Relaxed structures: Nb4Rh4Ga2BiSb

In Nb4Rh4Ga2BiSb, every Nb atom was replaced by V or Ta. Each began in the structure of Nb4Rh4Ga2BiSb, and the atoms and the lattice relaxed within its symmetry.

Nb4Rh4Ga2BiSb (I-4), relaxed in B3LYP:
{"group": "I-4", "cell": {"a": 6.153, "c": 12.281}, "sites": [["Bi", "2d", 0, 0.5, 0.75], ["Ga", "2a", 0, 0, 0], ["Ga", "2c", 0, 0.5, 0.25], ["Nb", "4e", 0, 0, 0.2433], ["Nb", "4f", 0, 0.5, 0.0076], ["Rh", "8g", 0.2404, 0.7456, 0.1235], ["Sb", "2b", 0, 0, 0.5]]}

V4Rh4Ga2BiSb (I-4), relaxed in PBEsol:
{"group": "I-4", "cell": {"a": 5.905, "c": 11.777}, "sites": [["Bi", "2d", 0, 0.5, 0.75], ["Ga", "2a", 0, 0, 0], ["Ga", "2c", 0, 0.5, 0.25], ["Rh", "8g", 0.235, 0.7449, 0.1231], ["Sb", "2b", 0, 0, 0.5], ["V", "4e", 0, 0, 0.2437], ["V", "4f", 0, 0.5, 0.0076]]}

V4Rh4Ga2BiSb (I-4), relaxed in r2SCAN:
{"group": "I-4", "cell": {"a": 5.937, "c": 11.847}, "sites": [["Bi", "2d", 0, 0.5, 0.75], ["Ga", "2a", 0, 0, 0], ["Ga", "2c", 0, 0.5, 0.25], ["Rh", "8g", 0.2347, 0.7449, 0.1232], ["Sb", "2b", 0, 0, 0.5], ["V", "4e", 0, 0, 0.243], ["V", "4f", 0, 0.5, 0.0083]]}

V4Rh4Ga2BiSb (I-4), relaxed in r2SCAN+rVV10:
{"group": "I-4", "cell": {"a": 5.919, "c": 11.808}, "sites": [["Bi", "2d", 0, 0.5, 0.75], ["Ga", "2a", 0, 0, 0], ["Ga", "2c", 0, 0.5, 0.25], ["Rh", "8g", 0.2349, 0.745, 0.1232], ["Sb", "2b", 0, 0, 0.5], ["V", "4e", 0, 0, 0.2432], ["V", "4f", 0, 0.5, 0.008]]}

Ta4Rh4Ga2BiSb (I-4), relaxed in PBEsol:
{"group": "I-4", "cell": {"a": 6.066, "c": 12.075}, "sites": [["Bi", "2d", 0, 0.5, 0.75], ["Ga", "2a", 0, 0, 0], ["Ga", "2c", 0, 0.5, 0.25], ["Rh", "8g", 0.2432, 0.746, 0.1236], ["Sb", "2b", 0, 0, 0.5], ["Ta", "4e", 0, 0, 0.2441], ["Ta", "4f", 0, 0.5, 0.0065]]}

Ta4Rh4Ga2BiSb (I-4), relaxed in r2SCAN:
{"group": "I-4", "cell": {"a": 6.096, "c": 12.137}, "sites": [["Bi", "2d", 0, 0.5, 0.75], ["Ga", "2a", 0, 0, 0], ["Ga", "2c", 0, 0.5, 0.25], ["Rh", "8g", 0.2431, 0.746, 0.1236], ["Sb", "2b", 0, 0, 0.5], ["Ta", "4e", 0, 0, 0.2437], ["Ta", "4f", 0, 0.5, 0.007]]}

Ta4Rh4Ga2BiSb (I-4), relaxed in r2SCAN+rVV10:
{"group": "I-4", "cell": {"a": 6.078, "c": 12.1}, "sites": [["Bi", "2d", 0, 0.5, 0.75], ["Ga", "2a", 0, 0, 0], ["Ga", "2c", 0, 0.5, 0.25], ["Rh", "8g", 0.2433, 0.746, 0.1236], ["Sb", "2b", 0, 0, 0.5], ["Ta", "4e", 0, 0, 0.2438], ["Ta", "4f", 0, 0.5, 0.0068]]}

Ta4Rh4Ga2BiSb (I-4), relaxed in B3LYP:
{"group": "I-4", "cell": {"a": 6.154, "c": 12.261}, "sites": [["Bi", "2d", 0, 0.5, 0.75], ["Ga", "2a", 0, 0, 0], ["Ga", "2c", 0, 0.5, 0.25], ["Rh", "8g", 0.2424, 0.7459, 0.1236], ["Sb", "2b", 0, 0, 0.5], ["Ta", "4e", 0, 0, 0.2431], ["Ta", "4f", 0, 0.5, 0.0076]]}

V4Rh4Ga2BiSb (I-4), held on the lattice of Nb4Rh4Ga2BiSb, relaxed in HSE06:
{"group": "I-4", "cell": {"a": 6.069, "c": 12.112}, "sites": [["Bi", "2d", 0, 0.5, 0.75], ["Ga", "2a", 0, 0, 0], ["Ga", "2c", 0, 0.5, 0.25], ["Rh", "8g", 0.234, 0.7443, 0.1233], ["Sb", "2b", 0, 0, 0.5], ["V", "4e", 0, 0, 0.2413], ["V", "4f", 0, 0.5, 0.0108]]}

V4Rh4Ga2BiSb (I-4), held on the lattice of Nb4Rh4Ga2BiSb, relaxed in PBEsol:
{"group": "I-4", "cell": {"a": 6.064, "c": 12.089}, "sites": [["Bi", "2d", 0, 0.5, 0.75], ["Ga", "2a", 0, 0, 0], ["Ga", "2c", 0, 0.5, 0.25], ["Rh", "8g", 0.2335, 0.7441, 0.1231], ["Sb", "2b", 0, 0, 0.5], ["V", "4e", 0, 0, 0.2418], ["V", "4f", 0, 0.5, 0.0102]]}

V4Rh4Ga2BiSb (I-4), held on the lattice of Nb4Rh4Ga2BiSb, relaxed in r2SCAN:
{"group": "I-4", "cell": {"a": 6.101, "c": 12.165}, "sites": [["Bi", "2d", 0, 0.5, 0.75], ["Ga", "2a", 0, 0, 0], ["Ga", "2c", 0, 0.5, 0.25], ["Rh", "8g", 0.2326, 0.7442, 0.1232], ["Sb", "2b", 0, 0, 0.5], ["V", "4e", 0, 0, 0.2409], ["V", "4f", 0, 0.5, 0.0111]]}

V4Rh4Ga2BiSb (I-4), held on the lattice of Nb4Rh4Ga2BiSb, relaxed in r2SCAN+rVV10:
{"group": "I-4", "cell": {"a": 6.083, "c": 12.128}, "sites": [["Bi", "2d", 0, 0.5, 0.75], ["Ga", "2a", 0, 0, 0], ["Ga", "2c", 0, 0.5, 0.25], ["Rh", "8g", 0.2331, 0.7443, 0.1232], ["Sb", "2b", 0, 0, 0.5], ["V", "4e", 0, 0, 0.2413], ["V", "4f", 0, 0.5, 0.0107]]}
